Relaxed structures: Gd2O2Se

Films of Gd2O2Se with (11-20) faces were cut to different thicknesses. Each has the bulk's composition, and bare surfaces. The in-plane lattice was held at the bulk's, and all atoms relaxed.

Gd2O2Se (P-3m1), spin-polarized, relaxed in PBEsol (VASP):
{"group": "P-3m1", "cell": {"a": 3.854, "c": 6.817}, "sites": [["Gd", "2d", "1/3", "2/3", 0.2892], ["O", "2d", "1/3", "2/3", 0.6259], ["Se", "1a", 0, 0, 0]]}

The (11-20) surface of Gd2O2Se (P-3m1), 3.9 Å film, spin-polarized, relaxed in PBEsol (VASP):
10
Lattice="6.8175 0 0 0 6.675 0 0 0 14.927" pbc="T T F"
Se 0 3.337 6.309
O 2.611 1.052 6.575
O 4.206 5.623 6.575
Gd 4.846 1.067 6.748
Gd 1.972 5.608 6.748
Gd 1.972 2.271 8.179
Gd 4.846 4.404 8.179
O 4.206 2.286 8.352
O 2.611 4.389 8.352
Se 0 0 8.618

The (11-20) surface of Gd2O2Se (P-3m1), 5.8 Å film, spin-polarized, relaxed in PBEsol (VASP):
15
Lattice="6.8175 0 0 0 6.675 0 0 0 16.854" pbc="T T F"
Se 0 3.337 6.298
O 2.576 1.031 6.64
Gd 4.747 1.094 6.619
Gd 2.071 5.581 6.619
O 4.242 5.644 6.64
Se 0 0 8.427
Gd 1.868 2.245 8.427
O 4.275 2.224 8.427
Gd 4.949 4.43 8.427
O 2.542 4.451 8.427
O 2.576 1.031 10.214
Gd 4.747 1.094 10.235
Gd 2.071 5.581 10.235
O 4.242 5.644 10.214
Se 0 3.337 10.556

The (11-20) surface of Gd2O2Se (P-3m1), 7.7 Å film, spin-polarized, relaxed in PBEsol (VASP):
20
Lattice="6.8175 0 0 0 6.675 0 0 0 18.7809" pbc="T T F"
Se 0 3.337 6.305
O 2.603 1.042 6.622
O 4.214 5.633 6.622
Gd 4.784 1.092 6.666
Gd 2.033 5.583 6.666
Gd 1.936 2.242 8.341
Gd 4.882 4.433 8.341
Se 0 0 8.407
O 4.284 2.22 8.46
O 2.533 4.455 8.46
O 2.533 1.117 10.321
O 4.284 5.558 10.321
Gd 4.882 1.096 10.439
Se 0 3.337 10.374
Gd 1.936 5.579 10.439
Gd 2.033 2.245 12.115
Gd 4.784 4.43 12.115
O 4.214 2.295 12.159
O 2.603 4.38 12.159
Se 0 0 12.476
